Na2TaNbO6 (Cm)

Na2TaNbO6 was modelled from Li2TaNbO6 (Cm; itself made from KNbO3 by substitution) by replacing Li by Na.

Structure relaxed by PBE in the program VASP. Also run on that structure: the hybrid HSE06@PBE (GPAW). Relaxed separately: the machine-learned potential MACE-MPA-0.

Computing times, on virtual CPUs of a shared server
Method | k-points | One run
PBE (VASP) | 6×6×3 | not given
HSE06@PBE (GPAW) | 3×3×2 | 2 min on 2 CPUs
MACE-MPA-0 | n/a | under 1 s on 1 CPU
One run is the wall time to compute the 10-atom cell from scratch, at fixed geometry with those k-points, plus any analysis of its bands, orbitals and charges, which differs between methods.

A machine-learned potential finds that this structure, once disturbed, distorts and gains at least 16 meV per atom. The relaxed crystal lies within 0.1 Å of the higher symmetry Amm2. In a test of crystals so near a higher symmetry, about one in twenty had stopped over 1 meV per atom short of its minimum. The HSE06@PBE k-mesh misses a band edge, which was reached by a step of 0.19 eV along the PBE bands.

Band gap (eV): PBE gives 2.23, HSE06@PBE gives 4.05
Formation energy (eV/atom): PBE gives −2.592, MACE-MPA-0 gives −2.683
Volume per atom (Å³): PBE gives 12.68, MACE-MPA-0 gives 12.88
Harmonic-mean electron mass (m_e): PBE gives 0.479

In PBE the gap is indirect; the valence edge is mainly O p; the conduction edge is mainly Nb d and Ta d.

At 0 K, MACE-MPA-0 finds it unstable against strain.

data_Na2TaNbO6
_symmetry_space_group_name_H-M 'Cm'
_symmetry_Int_Tables_number 8
_cell_length_a 5.682
_cell_length_b 5.64
_cell_length_c 7.914
_cell_angle_alpha 90
_cell_angle_beta 90.05
_cell_angle_gamma 90
loop_
_atom_site_label
_atom_site_fract_x
_atom_site_fract_y
_atom_site_fract_z
Na1 0.0121 0 0.5097
Na2 0.0122 0 0.0083
O1 0.2142 0.2476 0.7615
O2 0.4596 0 0.5118
O3 0.2153 0.2475 0.2616
O4 0.4596 0 0.0107
Nb1 0.4984 0 0.7598
Ta1 0.4861 0 0.2599

Ta has 6 O at 1.93 to 2.08 Å; Nb has 6 O at 1.88 to 2.14 Å.